Relaxed structures: Ga6P2NAs3

In Ga6P2NAs3, every Ga atom was replaced by Al or In. Each began in the structure of Ga6P2NAs3, and the atoms and the lattice relaxed within its symmetry.

Al6P2NAs3 (P31m), held on the lattice of Ga6P2NAs3, relaxed in PBE:
{"group": "P31m", "cell": {"a": 6.67, "c": 6.342}, "sites": [["Al", "1a", 0, 0, 0.0668], ["Al", "2b", "1/3", "2/3", 0.9988], ["Al", "3c", 0, 0.2854, 0.4779], ["As", "3c", 0, 0.3159, 0.8721], ["N", "1a", 0, 0, 0.3771], ["P", "2b", "1/3", "2/3", 0.3762]]}
